Relaxed structures: CoAlO3

Films of CoAlO3 were cut with (0001) or (10-11) faces. Each has the bulk's composition, and bare surfaces. Indices refer to the conventional cell of the ordered crystal (R-3). On the hexagonal axes of the simpler crystal in which Al and Co aren't told apart, (0001) is of the type {0001}. The in-plane lattice was held at the bulk's, and all atoms relaxed.

CoAlO3 (R-3), relaxed in PBEsol (GPAW):
{"group": "R-3", "cell": {"a": 4.802, "c": 12.895}, "sites": [["Al", "6c", 0, 0, 0.1456], ["Co", "6c", 0, 0, 0.3445], ["O", "18f", 0.0017, 0.6969, 0.2495]]}

CoAlO3 (R-3), relaxed in LDA (CP2K):
{"group": "R-3", "cell": {"a": 4.743, "c": 12.724}, "sites": [["Al", "6c", 0, 0, 0.1459], ["Co", "6c", 0, 0, 0.3447], ["O", "18f", 0.0011, 0.3045, 0.2495]]}

The (0001) surface of CoAlO3 (R-3), 8.6 Å film, relaxed in PBEsol (GPAW):
20
Lattice="4.8024 0 0 -2.4012 4.159 0 0 0 21.0294" pbc="T T F"
O 1.499 0.08 7.244
O 3.984 1.258 7.244
O 1.721 2.821 7.244
Al 0 2.773 7.702
Co 2.401 1.386 8.163
Co 0 0 8.335
O 0.848 1.481 9.382
O -1.542 2.684 9.382
O 0.694 4.153 9.382
Al 0 2.773 10.453
Al 2.401 1.386 10.577
O 1.707 0.006 11.648
O 3.944 1.475 11.648
O 1.553 2.678 11.648
Co 0 0 12.695
Co 0 2.773 12.866
Al 2.401 1.386 13.327
O 0.681 1.338 13.785
O -1.583 2.901 13.785
O 0.902 4.079 13.785

The (0001) surface of CoAlO3 (R-3), 8.6 Å film, relaxed in LDA (CP2K):
20
Lattice="4.743 0 0 -2.3715 4.1075 0 0 0 21.0294" pbc="T T F"
O 1.475 0.088 7.297
O 3.929 1.233 7.297
O 1.71 2.786 7.297
Al 0 2.738 7.579
Co 2.371 1.369 8.228
Co 0 0 8.393
O 3.072 0.022 9.412
O 0.854 1.437 9.412
O 3.188 2.649 9.412
Al 0 2.738 10.401
Al 2.371 1.369 10.628
O -0.817 1.458 11.618
O 1.517 2.671 11.618
O -0.7 4.086 11.618
Co 0 0 12.637
Co 0 2.738 12.802
Al 2.371 1.369 13.45
O 0.661 1.322 13.733
O -1.557 2.874 13.733
O 0.896 4.019 13.733

The (10-11) surface of CoAlO3 (R-3), 7.9 Å film, relaxed in PBEsol (GPAW) (doubtful):
20
Lattice="4.8024 0 0 -2.4012 4.5164 0 0 0 20.4737" pbc="T T F"
O 1.586 1.916 6.446
Co 0.179 1.121 7.014
O 1.125 4.375 7.297
Al 2.303 3.021 7.684
O -0.773 2.404 7.988
O 0.79 0.219 8.484
Al 0.082 4.062 8.765
O 1.458 2.718 9.288
Co -0.005 1.572 9.618
O 3.155 0.713 10.049
O -0.753 3.116 10.425
Co 2.407 2.257 10.855
O 0.944 1.111 11.186
Al -0.082 4.284 11.708
O 1.612 3.61 11.989
O 3.174 1.425 12.486
Al 0.098 0.808 12.789
O -1.125 3.97 13.177
Co 2.222 2.708 13.46
O 0.815 1.913 14.028

The (10-11) surface of CoAlO3 (R-3), 7.9 Å film, relaxed in LDA (CP2K):
20
Lattice="4.743 0 0 -2.3715 4.4567 0 0 0 20.4737" pbc="T T F"
O 1.564 1.894 6.511
Co 0.174 1.102 7.053
O 1.107 4.317 7.339
Al 2.28 2.994 7.72
O -0.766 2.372 8.02
O 0.779 0.21 8.51
Al 0.078 4.003 8.786
O 1.438 2.682 9.298
Co -0.005 1.548 9.626
O 3.113 0.704 10.048
O -0.741 3.075 10.426
Co 2.377 2.231 10.848
O 0.934 1.096 11.176
Al -0.078 4.232 11.687
O 1.593 3.568 11.964
O 3.138 1.406 12.454
Al 0.091 0.784 12.754
O -1.107 3.918 13.135
Co 2.197 2.676 13.421
O 0.807 1.884 13.963
